Relaxed structures: WMoS3Te

In WMoS3Te, one Te atom in 4 was replaced by As, Sb or Bi. All runs used one cell of 24 atoms, in which the atoms and the lattice relaxed.

As substituting for Te in WMoS3Te (P3m1), 1 in 4, relaxed in PBE+D3(BJ) (GPAW):
{"group": "P3m1", "cell": {"a": 6.443, "c": 12.326}, "sites": [["As", "1a", 0, 0, 0.6203], ["Mo", "1a", 0, 0, 0.243], ["Mo", "3d", 0.0003, 0.5002, 0.2432], ["S", "1a", 0, 0, 0.8926], ["S", "1c", "2/3", "1/3", 0.1183], ["S", "1c", "2/3", "1/3", 0.3681], ["S", "3d", 0.0003, 0.5001, 0.8888], ["S", "3d", 0.1662, 0.3323, 0.3687], ["S", "3d", 0.1668, 0.3336, 0.1182], ["Te", "3d", 0.0008, 0.5004, 0.6091], ["W", "1c", "2/3", "1/3", 0.769], ["W", "3d", 0.1635, 0.3269, 0.7682]]}

Sb substituting for Te in WMoS3Te (P3m1), 1 in 4, relaxed in PBE+D3(BJ) (GPAW):
{"group": "P3m1", "cell": {"a": 6.423, "c": 12.507}, "sites": [["Mo", "1a", 0, 0, 0.2435], ["Mo", "3d", 0.0001, 0.5, 0.2432], ["S", "1a", 0, 0, 0.8928], ["S", "1c", "2/3", "1/3", 0.1196], ["S", "1c", "2/3", "1/3", 0.3668], ["S", "3d", 0.0009, 0.5004, 0.8914], ["S", "3d", 0.1666, 0.3331, 0.1196], ["S", "3d", 0.1669, 0.3338, 0.3669], ["Sb", "1a", 0, 0, 0.6005], ["Te", "3d", 0.0005, 0.5002, 0.611], ["W", "1c", "2/3", "1/3", 0.7701], ["W", "3d", 0.165, 0.3301, 0.7701]]}

Bi substituting for Te in WMoS3Te (P3m1), 1 in 4, relaxed in PBE+D3(BJ) (GPAW):
{"group": "P3m1", "cell": {"a": 6.44, "c": 12.536}, "sites": [["Bi", "1a", 0, 0, 0.5923], ["Mo", "1a", 0, 0, 0.2427], ["Mo", "3d", 0.5001, 0.0001, 0.2423], ["S", "1a", 0, 0, 0.8938], ["S", "1c", "2/3", "1/3", 0.1191], ["S", "1c", "2/3", "1/3", 0.3657], ["S", "3d", 0.0012, 0.5006, 0.8923], ["S", "3d", 0.1665, 0.3331, 0.1192], ["S", "3d", 0.1673, 0.3345, 0.3654], ["Te", "3d", 0.0007, 0.5003, 0.6137], ["W", "1c", "2/3", "1/3", 0.7716], ["W", "3d", 0.1649, 0.3297, 0.772]]}
